Computed properties of GaLuO3 (Imm2)

GaLuO3 was modelled from GaAlO3 (Cm; itself made from Ga2O3 by substitution) by replacing Al by Lu.

VASP relaxed the cell in PBEsol, with PBE PAW potentials (O, Ga_d, Lu_3), a 520 eV cutoff, Gaussian smearing of 0.02 eV. That geometry also served for the hybrid HSE06@PBE (GPAW). A copy was also relaxed with the machine-learned potential MACE-MPA-0.

Computing times, on virtual CPUs of a shared server
Method | k-points | One run
PBEsol (VASP) | 8×5×8 | not given
r2SCAN (VASP) | 8×5×8 | not given
HSE06@PBE (GPAW) | 5×3×5 | 17 min on 8 CPUs
MACE-MPA-0 | n/a | under 1 s on 1 CPU
One run is the wall time to compute the 10-atom cell from scratch, at fixed geometry with those k-points, plus any analysis of its bands, orbitals and charges, which differs between methods.

An atom moved by 0.8 Å as the cell relaxed, so its bonds may not be those that it was built with. The cell's proportions changed by 33% as it relaxed. A machine-learned potential finds that this structure, once disturbed, distorts and gains at least 68 meV per atom. PBEsol (VASP): With the Lu_3 pseudopotential, Lu's bonds to O and F come out up to about 1% shorter than in all-electron runs with the same functional, and volumes up to 4% smaller.

Orthorhombic, Imm2 (No. 44), with a = 3.201 Å, b = 11.119 Å, c = 6.173 Å
O 4d (0, 0.3282, 0.330), 4d (0, 0.3664, 0.864), 2a (0, 0, 0.642), 2a (0, 0, 0.045)
Lu 4d (0, 0.2123, 0.612)
Ga 2b (0, 1/2, 0.363), 2a (0, 0, 0.337)

Lu has 7 O at 2.14 to 2.38 Å; Ga has 6 O at 1.80 to 2.19 Å.

Property | PBEsol | HSE06@PBE | MACE-MPA-0
Band gap (eV) | 3.33 | 5.09 | n/a
Formation energy (eV/atom) | −2.799 | n/a | −2.822
Volume per atom (Å³) | 10.99 | n/a | 11.39
Harmonic-mean electron mass (m_e) | 0.315 | n/a | n/a
Highest TO phonon at Γ (cm⁻¹) | 762 | n/a | 723

In PBEsol the valence edge is mainly O p; the conduction edge is mainly Ga s and O s.

At 0 K, PBEsol finds it unstable, with imaginary vibration at the zone centre (down to 109i cm⁻¹).